Relaxed structures: La2YSc

In La2YSc, every Sc atom was replaced by Mg, Ti or Hf. Each began in the structure of La2YSc, and the atoms and the lattice relaxed within its symmetry.

La2YSc (Pmmm), relaxed in PBEsol (our DFT code) (doubtful: it relaxed to a cell whose proportions differ from the given one's by over 8%):
{"group": "Pmmm", "cell": {"a": 3.633, "b": 4.621, "c": 7.294}, "sites": [["La", "2q", 0, 0, 0.2659], ["Sc", "1h", 0.5, 0.5, 0.5], ["Y", "1f", 0.5, 0.5, 0]]}

La2YSc (Pmmm), relaxed in rev-vdW-DF2 (VASP):
{"group": "Pmmm", "cell": {"a": 3.685, "b": 4.602, "c": 7.405}, "sites": [["La", "2q", 0, 0, 0.2655], ["Sc", "1h", 0.5, 0.5, 0.5], ["Y", "1f", 0.5, 0.5, 0]]}

La2YSc (Pmmm), relaxed in r2SCAN+SOC (our DFT code):
{"group": "Pmmm", "cell": {"a": 3.812, "b": 4.484, "c": 7.696}, "sites": [["La", "2q", 0, 0, 0.2689], ["Sc", "1h", 0.5, 0.5, 0.5], ["Y", "1f", 0.5, 0.5, 0]]}

La2YSc (Pmmm), relaxed in MS0 (VASP) (doubtful: it relaxed to a cell whose proportions differ from the given one's by over 8%):
{"group": "Pmmm", "cell": {"a": 3.702, "b": 4.707, "c": 7.452}, "sites": [["La", "2q", 0, 0, 0.2688], ["Sc", "1h", 0.5, 0.5, 0.5], ["Y", "1f", 0.5, 0.5, 0]]}

La2YSc (Pmmm), relaxed in AM05 (SIESTA) (doubtful: it relaxed to a cell whose proportions differ from the given one's by over 8%):
{"group": "Pmmm", "cell": {"a": 3.654, "b": 4.637, "c": 7.325}, "sites": [["La", "2q", 0, 0, 0.263], ["Sc", "1h", 0.5, 0.5, 0.5], ["Y", "1f", 0.5, 0.5, 0]]}

La2YMg (Pmmm), relaxed in PBEsol (our DFT code):
{"group": "Pmmm", "cell": {"a": 3.651, "b": 4.804, "c": 7.119}, "sites": [["La", "2q", 0, 0, 0.2575], ["Mg", "1h", 0.5, 0.5, 0.5], ["Y", "1f", 0.5, 0.5, 0]]}

La2YMg (Pmmm), relaxed in rev-vdW-DF2 (VASP):
{"group": "Pmmm", "cell": {"a": 3.699, "b": 4.809, "c": 7.195}, "sites": [["La", "2q", 0, 0, 0.2574], ["Mg", "1h", 0.5, 0.5, 0.5], ["Y", "1f", 0.5, 0.5, 0]]}

La2YMg (Pmmm), relaxed in r2SCAN+SOC (our DFT code):
{"group": "Pmmm", "cell": {"a": 3.778, "b": 4.84, "c": 7.282}, "sites": [["La", "2q", 0, 0, 0.261], ["Mg", "1h", 0.5, 0.5, 0.5], ["Y", "1f", 0.5, 0.5, 0]]}

La2YMg (Pmmm), relaxed in MS0 (VASP):
{"group": "Pmmm", "cell": {"a": 3.759, "b": 4.815, "c": 7.25}, "sites": [["La", "2q", 0, 0, 0.2611], ["Mg", "1h", 0.5, 0.5, 0.5], ["Y", "1f", 0.5, 0.5, 0]]}

La2YMg (Pmmm), relaxed in AM05 (SIESTA):
{"group": "Pmmm", "cell": {"a": 3.685, "b": 4.804, "c": 7.177}, "sites": [["La", "2q", 0, 0, 0.2568], ["Mg", "1h", 0.5, 0.5, 0.5], ["Y", "1f", 0.5, 0.5, 0]]}

La2YTi (started in Pmmm), unstable to distortion according to a learned potential, relaxed in PBEsol (our DFT code):
{"group": "P4/mmm", "cell": {"a": 3.486, "c": 9.296}, "sites": [["La", "2g", 0, 0, 0.277], ["Ti", "1d", 0.5, 0.5, 0.5], ["Y", "1c", 0.5, 0.5, 0]]}

La2YTi (Pmmm), unstable to distortion according to a learned potential, relaxed in rev-vdW-DF2 (VASP):
{"group": "Pmmm", "cell": {"a": 3.524, "b": 3.539, "c": 9.331}, "sites": [["La", "2q", 0, 0, 0.2766], ["Ti", "1h", 0.5, 0.5, 0.5], ["Y", "1f", 0.5, 0.5, 0]]}

La2YTi (Pmmm), unstable to distortion according to a learned potential, relaxed in r2SCAN+SOC (our DFT code):
{"group": "Pmmm", "cell": {"a": 3.572, "b": 3.581, "c": 9.475}, "sites": [["La", "2q", 0, 0, 0.2779], ["Ti", "1h", 0.5, 0.5, 0.5], ["Y", "1f", 0.5, 0.5, 0]]}

La2YTi (Pmmm), unstable to distortion according to a learned potential, relaxed in MS0 (VASP):
{"group": "Pmmm", "cell": {"a": 3.514, "b": 3.53, "c": 9.592}, "sites": [["La", "2q", 0, 0, 0.2782], ["Ti", "1h", 0.5, 0.5, 0.5], ["Y", "1f", 0.5, 0.5, 0]]}

La2YTi (Pmmm), unstable to distortion according to a learned potential, relaxed in AM05 (SIESTA):
{"group": "Pmmm", "cell": {"a": 3.519, "b": 3.531, "c": 9.213}, "sites": [["La", "2q", 0, 0, 0.2776], ["Ti", "1h", 0.5, 0.5, 0.5], ["Y", "1f", 0.5, 0.5, 0]]}

La2YHf (Pmmm), relaxed in PBEsol (our DFT code):
{"group": "Pmmm", "cell": {"a": 3.48, "b": 4.777, "c": 7.055}, "sites": [["Hf", "1h", 0.5, 0.5, 0.5], ["La", "2q", 0, 0, 0.268], ["Y", "1f", 0.5, 0.5, 0]]}

La2YHf (Pmmm), relaxed in rev-vdW-DF2 (VASP):
{"group": "Pmmm", "cell": {"a": 3.531, "b": 4.774, "c": 7.149}, "sites": [["Hf", "1h", 0.5, 0.5, 0.5], ["La", "2q", 0, 0, 0.2671], ["Y", "1f", 0.5, 0.5, 0]]}

La2YHf (Pmmm), relaxed in r2SCAN+SOC (our DFT code):
{"group": "Pmmm", "cell": {"a": 3.579, "b": 4.818, "c": 7.274}, "sites": [["Hf", "1h", 0.5, 0.5, 0.5], ["La", "2q", 0, 0, 0.2721], ["Y", "1f", 0.5, 0.5, 0]]}

La2YHf (Pmmm), relaxed in MS0 (VASP):
{"group": "Pmmm", "cell": {"a": 3.54, "b": 4.79, "c": 7.214}, "sites": [["Hf", "1h", 0.5, 0.5, 0.5], ["La", "2q", 0, 0, 0.2761], ["Y", "1f", 0.5, 0.5, 0]]}

La2YHf (Pmmm), relaxed in AM05 (SIESTA):
{"group": "Pmmm", "cell": {"a": 3.506, "b": 4.766, "c": 7.096}, "sites": [["Hf", "1h", 0.5, 0.5, 0.5], ["La", "2q", 0, 0, 0.2655], ["Y", "1f", 0.5, 0.5, 0]]}

La2YTi (Pmmm), held on the lattice of La2YSc, relaxed in r2SCAN (our DFT code):
{"group": "Pmmm", "cell": {"a": 3.813, "b": 4.48, "c": 7.699}, "sites": [["La", "2q", 0, 0, 0.2819], ["Ti", "1h", 0.5, 0.5, 0.5], ["Y", "1f", 0.5, 0.5, 0]]}

La2YTi (Pmmm), held on the lattice of La2YSc, relaxed in PBEsol (our DFT code) (doubtful: it relaxed to a cell whose proportions differ from the given one's by over 8%):
{"group": "Pmmm", "cell": {"a": 3.633, "b": 4.622, "c": 7.294}, "sites": [["La", "2q", 0, 0, 0.2778], ["Ti", "1h", 0.5, 0.5, 0.5], ["Y", "1f", 0.5, 0.5, 0]]}

La2YTi (Pmmm), held on the lattice of La2YSc, relaxed in rev-vdW-DF2 (VASP):
{"group": "Pmmm", "cell": {"a": 3.686, "b": 4.602, "c": 7.406}, "sites": [["La", "2q", 0, 0, 0.2769], ["Ti", "1h", 0.5, 0.5, 0.5], ["Y", "1f", 0.5, 0.5, 0]]}

La2YTi (Pmmm), held on the lattice of La2YSc, relaxed in r2SCAN+SOC (our DFT code):
{"group": "Pmmm", "cell": {"a": 3.812, "b": 4.483, "c": 7.697}, "sites": [["La", "2q", 0, 0, 0.2818], ["Ti", "1h", 0.5, 0.5, 0.5], ["Y", "1f", 0.5, 0.5, 0]]}

La2YTi (Pmmm), held on the lattice of La2YSc, relaxed in MS0 (VASP) (doubtful: it relaxed to a cell whose proportions differ from the given one's by over 8%):
{"group": "Pmmm", "cell": {"a": 3.702, "b": 4.706, "c": 7.453}, "sites": [["La", "2q", 0, 0, 0.2818], ["Ti", "1h", 0.5, 0.5, 0.5], ["Y", "1f", 0.5, 0.5, 0]]}

La2YTi (Pmmm), held on the lattice of La2YSc, relaxed in AM05 (SIESTA) (doubtful: it relaxed to a cell whose proportions differ from the given one's by over 8%):
{"group": "Pmmm", "cell": {"a": 3.654, "b": 4.638, "c": 7.325}, "sites": [["La", "2q", 0, 0, 0.2743], ["Ti", "1h", 0.5, 0.5, 0.5], ["Y", "1f", 0.5, 0.5, 0]]}
